ZnCoNiO4 (Imma)

This crystal was derived from ZnFeNiO4 (Imma; itself made from GeFe2O4 by substitution) by replacing Fe by Co.

The geometry is from PBE (420 eV cutoff) under symmetry constraints. Single-point runs followed with r2SCAN. Values from the machine-learned potential PET-OMat-S follow a separate relaxation.

Computing times, on virtual CPUs of a shared Intel Xeon (Granite Rapids) server
Method | k-points | One run
PBE | 8×8×8 | 1.8 min on 6 CPUs
r2SCAN | 8×8×8 | 2 min on 6 CPUs
HSE06 | 4×4×4 | 2.5 min on 8 CPUs
PET-OMat-S | n/a | under 1 s on 1 CPU
One run is the wall time to compute the 14-atom cell from scratch, at fixed geometry with those k-points, plus any analysis of its bands, orbitals and charges, which differs between methods.

The density of states is a broadened average over interpolated bands, and can be 20% or more from the value at the Fermi level itself. PBE often misses the gap of magnetic compounds like this one. Bulk ZnCoNiO4 was computed with one antiparallel order, which can lower its symmetry. At its relaxed geometry under PBE, the parallel order ends within 15 meV per magnetic atom, so the true order is left open.

data_ZnCoNiO4
_symmetry_space_group_name_H-M 'Imma'
_symmetry_Int_Tables_number 74
_cell_length_a 5.732
_cell_length_b 5.767
_cell_length_c 8.396
_cell_angle_alpha 90
_cell_angle_beta 90
_cell_angle_gamma 90
loop_
_atom_site_label
_atom_site_fract_x
_atom_site_fract_y
_atom_site_fract_z
O1 0 0.0267 0.7261
O2 0.2214 0.25 0.5047
Co1 0 0 0.5
Ni1 0.25 0.25 0.75
Zn1 0 0.25 0.133

At 0 K, PET-OMat-S finds it unstable, with imaginary vibration at the zone centre (down to 128i cm⁻¹).

Formation energy (eV/atom): PBE gives −1.093
Spin moment per atom (μB): PBE gives 0.14, r2SCAN gives 0.14
Volume per atom (Å³): PBE gives 9.91, PET-OMat-S gives 10.10
Density of states within 0.4 eV of E_F (states/eV per atom): PBE gives 0.35, r2SCAN gives 0.28

It has no band gap in PBE, and the states at the Fermi level are mainly O p, Ni d and Co d.